Crystal record: PbZn4Te5 (R3m)

PbZn4Te5 was derived from PbZn4Se5 (R3m; itself made from CdZn4Se5 by substitution) by replacing Se by Te.

How was it computed?
PBEsol: plane-wave DFT, gave the structure
r2SCAN+rVV10+SOC: meta-GGA DFT, relaxed for itself
PET-OMAD-S+D3(BJ): machine-learned potential, relaxed for itself

Computing times, on virtual CPUs of a shared Intel Xeon (Granite Rapids) server
Method | k-points | One run
PBEsol | 7×7×7 | 3.2 min on 2 CPUs
r2SCAN+rVV10+SOC | 7×7×7 | 3.7 min on 16 CPUs
PET-OMAD-S+D3(BJ) | n/a | under 1 s on 1 CPU
One run is the wall time to compute the 10-atom cell from scratch, at fixed geometry with those k-points, plus any analysis of its bands, orbitals and charges, which differs between methods.

A machine-learned potential finds that this structure, once disturbed, distorts and gains at least 36 meV per atom. In PBEsol, the conduction edge lies off the points of symmetry and was only roughly located, which at times puts the electron mass 10% or more off.

What does the calculation predict?
Property | Method and value
Band gap (eV) | PBEsol gives 0.56, r2SCAN+rVV10+SOC gives 0.41
Formation energy (eV/atom) | PBEsol gives −0.315, PET-OMAD-S+D3(BJ) gives −0.227
Volume per atom (Å³) | PBEsol gives 30.76, r2SCAN+rVV10+SOC gives 31.03, PET-OMAD-S+D3(BJ) gives 29.78
Harmonic-mean electron mass (m_e) | PBEsol gives 0.593

In PBEsol the gap is indirect; the valence edge is mainly Te p.

What is known of its stability?
At 0 K, PET-OMAD-S+D3(BJ) finds a vibration that is very soft or unstable.

Where are the atoms?
{"space_group": "R3m (No. 160, hexagonal axes)", "abc_angstrom": [4.321, 4.321, 57.071], "angles": [90, 90, 120], "sites": [["Zn", "3a", 0, 0, 0.4087], ["Zn", "3a", 0, 0, 0.803], ["Zn", "3a", 0, 0, 0.1975], ["Zn", "3a", 0, 0, 0.5917], ["Te", "3a", 0, 0, 0.0602], ["Te", "3a", 0, 0, 0.4552], ["Te", "3a", 0, 0, 0.8497], ["Te", "3a", 0, 0, 0.2442], ["Te", "3a", 0, 0, 0.6383], ["Pb", "3a", 0, 0, 0.0015]]}